Relaxed structures: Hf2V3N5

Biaxial strain was applied to Hf2V3N5 in the (0001) plane. Positive strain is tensile. Indices refer to the conventional cell of the ordered crystal (R-3m). The atoms and the rest of the lattice relaxed, so that the only stress is the imposed one.

Hf2V3N5 (R-3m), -0.8% biaxial strain in the (0001) plane, relaxed in PBEsol (VASP):
{"group": "R-3m", "cell": {"a": 3.001, "c": 36.662}, "sites": [["Hf", "6c", 0, 0, 0.2962], ["N", "3a", 0, 0, 0], ["N", "6c", 0, 0, 0.1972], ["N", "6c", 0, 0, 0.4071], ["V", "3b", 0, 0, 0.5], ["V", "6c", 0, 0, 0.1049]]}

Hf2V3N5 (R-3m), +0.8% biaxial strain in the (0001) plane, relaxed in PBEsol (VASP):
{"group": "R-3m", "cell": {"a": 3.049, "c": 36.133}, "sites": [["Hf", "6c", 0, 0, 0.296], ["N", "3a", 0, 0, 0], ["N", "6c", 0, 0, 0.1973], ["N", "6c", 0, 0, 0.4068], ["V", "3b", 0, 0, 0.5], ["V", "6c", 0, 0, 0.105]]}

Hf2V3N5 (R-3m), +1.6% biaxial strain in the (0001) plane, relaxed in PBEsol (VASP):
{"group": "R-3m", "cell": {"a": 3.074, "c": 35.849}, "sites": [["Hf", "6c", 0, 0, 0.2959], ["N", "3a", 0, 0, 0], ["N", "6c", 0, 0, 0.1972], ["N", "6c", 0, 0, 0.4067], ["V", "3b", 0, 0, 0.5], ["V", "6c", 0, 0, 0.1051]]}

Hf2V3N5 (R-3m), +1.6% biaxial strain in the (0001) plane, other dimensions held, relaxed in PBEsol (VASP):
{"group": "R-3m", "cell": {"a": 3.074, "c": 36.403}, "sites": [["Hf", "6c", 0, 0, 0.296], ["N", "3a", 0, 0, 0], ["N", "6c", 0, 0, 0.1973], ["N", "6c", 0, 0, 0.4066], ["V", "3b", 0, 0, 0.5], ["V", "6c", 0, 0, 0.105]]}
